Computed properties of K3HSe2O8 (C2/m)

K3HSe2O8 was built from Cs3HSe2O8 (C2/m) by replacing Cs by K.

How was it computed?
Structure relaxed by HSE06 in our DFT code. Relaxed separately: r2SCAN (our DFT code) and the machine-learned potential MACE-MPA-0.

Computing times, on virtual CPUs of a shared AMD EPYC server
Method | k-points | One run
HSE06 (our DFT code) | 5×5×3 | 70 s on 2 CPUs
HSE06 (VASP) | 3×3×2 | not given
r2SCAN (our DFT code) | 5×5×3 | 50 s on 1 CPU
OFR2 (VASP) | 5×5×3 | not given
HISS (our DFT code) | 3×3×2 | 75 s on 1 CPU
MACE-MPA-0 | n/a | under 1 s on 1 CPU
One run is the wall time to compute the 14-atom cell from scratch, at fixed geometry with those k-points, plus any analysis of its bands, orbitals and charges, which differs between methods. Semilocal runs correct the energies, forces and stresses of HSE06 (VASP) for a coarse k-mesh, and a single run's time leaves them out.

What does the calculation predict?
Property | Method and value
Band gap (eV) | HSE06 gives 5.99, r2SCAN gives 4.63
Formation energy (eV/atom) | HSE06 gives −1.281, r2SCAN gives −1.372, MACE-MPA-0 gives −1.422
Volume per atom (Å³) | HSE06 gives 16.32, r2SCAN gives 15.42, MACE-MPA-0 gives 16.90
Harmonic-mean electron mass (m_e) | r2SCAN gives 0.588

In HSE06 the gap is direct; the valence edge is mainly O p; the conduction edge is mainly O p, O s and Se s. Local-orbital vdW-DF-cx in the program SIESTA disagrees on the band gap, giving 3.03 eV.

What has been measured?
A sample of this composition has been made, with a cell that fits C2/c (Yi et al., 2019).

What is known of its stability?
At 0 K, PBEsol in our DFT code finds it unstable, with imaginary vibration at the zone centre (down to 192i cm⁻¹).

Where are the atoms?
The crystal is monoclinic (C2/m). Its primitive cell in extended XYZ format, in Å:
14
Lattice="5.3135 -2.9236 -0.3123 5.3135 2.9236 -0.3123 -3.5447 0 7.5617" pbc="T T T"
H 5.314 0 -0.312
O 2.169 0 1.648
O 4.913 0 5.29
O 4.116 0 -0.195
O 2.967 0 7.132
O 4.478 -1.349 2.049
O 2.604 1.349 4.888
O 2.604 -1.349 4.888
O 4.478 1.349 2.049
Se 3.777 0 1.464
Se 3.305 0 5.473
K 0 0 0
K -0.156 0 4.572
K 7.238 0 2.365